Computed properties of Mg2TiAl (P4/mmm)

This crystal was modelled from Mg2TiIn (P4/mmm) by replacing In by Al.

Structure relaxed by r2SCAN in our DFT code. Relaxed separately: the hybrid HSE06 (our DFT code), PBEsol (our DFT code) and the hybrid HSEsol+SOC (our DFT code).

Computing times, on virtual CPUs of a shared AMD EPYC server
Method | k-points | One run
r2SCAN (our DFT code) | 9×9×9 | 21 s on 1 CPU
r2SCAN (VASP) | 9×9×9 | not given
PBEsol (our DFT code) | 9×9×9 | 19 s on 1 CPU
OFR2 (VASP) | 9×9×9 | not given
rSCAN (VASP) | 9×9×9 | not given
HSE06 (our DFT code) | 7×7×7 | 27 s on 2 CPUs
HSEsol+SOC (our DFT code) | 7×7×7 | 67 s on 6 CPUs
RPA@r2SCAN (VASP) | n/a | not given
PBEsol+DMFT (w2dynamics) | 14×14×12 | not given
One run is the wall time to compute the 4-atom cell from scratch, at fixed geometry with those k-points, plus any analysis of its bands, orbitals and charges, which differs between methods. The RPA's time for a cell covers about twenty starts of its program, on the primitive cell and several k-meshes, which count as one run. DMFT's k-points and times are for primitive cells, which can have fewer atoms, and one run covers its bands and all the iterations of its loop.

HSE06 tends to make a metal's bands too wide and its moments too large, so a GGA is often nearer to measurement. HSEsol+SOC tends to make a metal's bands too wide and its moments too large, so a GGA is often nearer to measurement. HSEsol is HSE06's screened hybrid on PBEsol in place of PBE. The density of states is a broadened average over interpolated bands, and can be 20% or more from the value at the Fermi level itself.

The crystal is tetragonal (P4/mmm). Its primitive cell in JSON:
{"lattice_angstrom": [[4.088, 0.0, 0.0], [0.0, 4.088, 0.0], [0.0, 0.0, 4.3869]], "species": ["Mg", "Mg", "Ti", "Al"], "fractional": [[0.0, 0.5, 0.5], [0.5, 0.0, 0.5], [0.0, 0.0, 0.0], [0.5, 0.5, 0.0]]}

Property | Method and value
Formation energy (eV/atom) | r2SCAN gives −0.079, HSE06 gives −0.055, PBEsol gives −0.061
Volume per atom (Å³) | r2SCAN gives 18.33, HSE06 gives 18.27, PBEsol gives 18.09, HSEsol+SOC gives 17.92
Bulk modulus (GPa) | HSE06 gives 74, PBEsol gives 72, HSEsol+SOC gives 77
Density of states at E_F (states/eV per atom) | r2SCAN gives 0.55, HSE06 gives 0.42, PBEsol gives 0.59, HSEsol+SOC gives 0.42
Shear modulus (GPa) | HSE06 gives 47, PBEsol gives 47, HSEsol+SOC gives 49
Highest phonon at Γ (cm⁻¹) | r2SCAN gives 332, HSE06 gives 329, PBEsol gives 326, HSEsol+SOC gives 335

It has no band gap in r2SCAN, and the states at the Fermi level are mainly Ti d. It has none in HSE06 or HSEsol+SOC either. Dynamical mean-field theory (PBEsol+DMFT in w2dynamics; U = 3.7 eV and J = 0.57 eV on Ti d) describes the paramagnet at 600 K. Such results depend on U and J. The paramagnet is a Fermi liquid. It has a mass enhancement of 1.4 and no large unscreened d moment.

At 0 K, r2SCAN finds no imaginary vibration at the zone centre, though the machine-learned potential SevenNet-0 finds almost no stiffness against one strain. The RPA's numerical error is about 5 meV per atom in a crystal with a clear gap and 15 in one without, or at times three times that, so it doesn't resolve smaller differences. In RPA@r2SCAN (VASP), at the r2SCAN geometry, this crystal's formation energy from the elements is −0.094 eV/atom.